Relaxed structures: NbSnS2

In NbSnS2, one Sn atom in 8 was replaced by Al, Ga or As. All runs used one cell of 32 atoms, in which the atoms and the lattice relaxed.

NbSnS2 (P63/mmc), relaxed in PBE (VASP):
{"group": "P6_3/mmc", "cell": {"a": 3.346, "c": 17.554}, "sites": [["Nb", "2d", "1/3", "2/3", 0.75], ["S", "4e", 0, 0, 0.1613], ["Sn", "2a", 0, 0, 0]]}

Al substituting for Sn in NbSnS2 (P63/mmc), 1 in 8, relaxed in PBE (VASP):
{"group": "P-3m1", "cell": {"a": 6.675, "c": 17.421}, "sites": [["Al", "1a", 0, 0, 0], ["Nb", "2d", "1/3", "2/3", 0.7513], ["Nb", "6i", 0.1656, 0.3311, 0.2477], ["S", "2c", 0, 0, 0.155], ["S", "2c", 0, 0, 0.3373], ["S", "6i", 0.0007, 0.5004, 0.8406], ["S", "6i", 0.0013, 0.5006, 0.3375], ["Sn", "1b", 0, 0, 0.5], ["Sn", "3e", 0, 0.5, 0], ["Sn", "3f", 0, 0.5, 0.5]]}

Ga substituting for Sn in NbSnS2 (P63/mmc), 1 in 8, relaxed in PBE (VASP):
{"group": "P-3m1", "cell": {"a": 6.682, "c": 17.521}, "sites": [["Ga", "1a", 0, 0, 0], ["Nb", "2d", "1/3", "2/3", 0.7502], ["Nb", "6i", 0.166, 0.332, 0.2497], ["S", "2c", 0, 0, 0.1601], ["S", "2c", 0, 0, 0.3388], ["S", "6i", 0.0001, 0.5, 0.161], ["S", "6i", 0.0003, 0.5001, 0.3385], ["Sn", "1b", 0, 0, 0.5], ["Sn", "3e", 0, 0.5, 0], ["Sn", "3f", 0, 0.5, 0.5]]}

As substituting for Sn in NbSnS2 (P63/mmc), 1 in 8, relaxed in PBE (VASP):
32
Lattice="6.6922 0.0055 0.0401 -3.3413 5.7858 -0.0831 0.1056 -0.1915 17.499" pbc="T T T"
As 3.526 5.455 0.276
S 0.08 5.638 2.74
S 3.45 5.595 2.732
S 1.761 2.739 2.769
S 5.094 2.744 2.8
Nb 0.078 1.786 4.308
Nb -1.586 4.672 4.293
Nb 1.745 4.674 4.299
Nb 3.417 1.792 4.355
S 0.074 5.663 5.85
S 3.413 5.664 5.846
S 1.731 2.766 5.885
S 5.093 2.762 5.907
Sn 1.723 2.796 8.733
Sn 3.396 -0.09 8.776
Sn 6.739 -0.089 8.758
Sn 5.069 2.798 8.752
S 1.707 2.829 11.549
S 3.381 -0.054 11.596
S 6.723 -0.056 11.593
S 5.052 2.826 11.57
Nb 1.676 0.907 13.128
Nb 0.022 3.813 13.078
Nb 3.373 3.833 13.097
Nb 5.063 0.91 13.157
S 1.691 2.872 14.643
S 0.023 -0.046 14.715
S 3.352 -0.028 14.693
S 5.028 2.875 14.67
Sn 1.698 2.867 17.44
Sn 3.324 -0.048 17.501
Sn 5.104 2.719 17.494
